Hexagonal Ti4C2SSe from first principles

The starting structure is a calculated one from the Open Quantum Materials Database.

How was it computed?
The geometry is from r2SCAN (our DFT code, 500 eV cutoff) under symmetry constraints. Values from the hybrid HSE06 (our DFT code) follow a separate relaxation.

Computing times, on virtual CPUs of a shared AMD EPYC server
Method | k-points | One run
r2SCAN (our DFT code) | 13×13×3 | 46 s on 1 CPU
r2SCAN+SOC (our DFT code) | 13×13×3 | 97 s on 1 CPU
HSE06 (our DFT code) | 11×11×3 | 55 s on 4 CPUs
HSE03+SOC (our DFT code) | 11×11×3 | 2 min on 16 CPUs
PBEsol+DMFT (w2dynamics) | 18×18×4 | not given
One run is the wall time to compute the 8-atom cell from scratch, at fixed geometry with those k-points, plus any analysis of its bands, orbitals and charges, which differs between methods. DMFT's k-points and times are for primitive cells, which can have fewer atoms, and one run covers its bands and all the iterations of its loop.

The formation energy's elemental references include diamond-cubic C and the S8 molecule. The resistivity is only the part that phonons cause in a perfect, ordered crystal, by the Boltzmann equation with harmonic phonons and no thermal expansion. In tests, half of 74 compounds measured 1.1 to 2 times r2SCAN's value, or 1.2 to 2.1 times PBEsol's, in part from their defects. A quarter measured more, carbides often several times as much, and a few about a third less than was computed. The mean over directions is the inverse of the mean conductivity, and is near a polycrystal's value. HSE06 tends to make a metal's bands too wide and its moments too large, so a GGA is often nearer to measurement.

Where are the atoms?
The crystal is hexagonal (P-6m2). Its primitive cell in extended XYZ format, in Å:
8
Lattice="3.2329 0 0 -1.6164 2.7998 0 0 0 11.4324" pbc="T T T"
C 1.616 0.933 2.921
C 1.616 0.933 8.511
S 0 1.867 5.716
Ti 0 0 4.026
Ti 0 0 7.406
Ti 0 1.867 1.83
Ti 0 1.867 9.602
Se 0 0 0

What is known of its stability?
At 0 K, r2SCAN finds no imaginary vibration in a supercell of 400 atoms.

What does the calculation predict?
Formation energy (eV/atom): r2SCAN gives −1.363, HSE06 gives −1.331
Volume per atom (Å³): r2SCAN gives 12.93, HSE06 gives 12.67
Resistivity from phonons at 300 K (mean over directions), in μΩ cm: r2SCAN gives 20.2
Bulk modulus (GPa): HSE06 gives 190

It has no band gap in r2SCAN, and the states at the Fermi level are mainly Ti d. It has none in HSE06 or HSE03+SOC either. VdW-DF2 in the program VASP disagrees on the volume per atom, giving 13.93 Å³. Dynamical mean-field theory (PBEsol+DMFT in w2dynamics; U = 3.7 eV and J = 0.57 eV on Ti d; a static U of 3 eV on S p and 3 eV on Se p) describes the paramagnet at 600 K. Such results depend on U and J, and some true Mott insulators stay metals. The paramagnet is a Fermi liquid. It has a mass enhancement of 1.1 and no large unscreened d moment.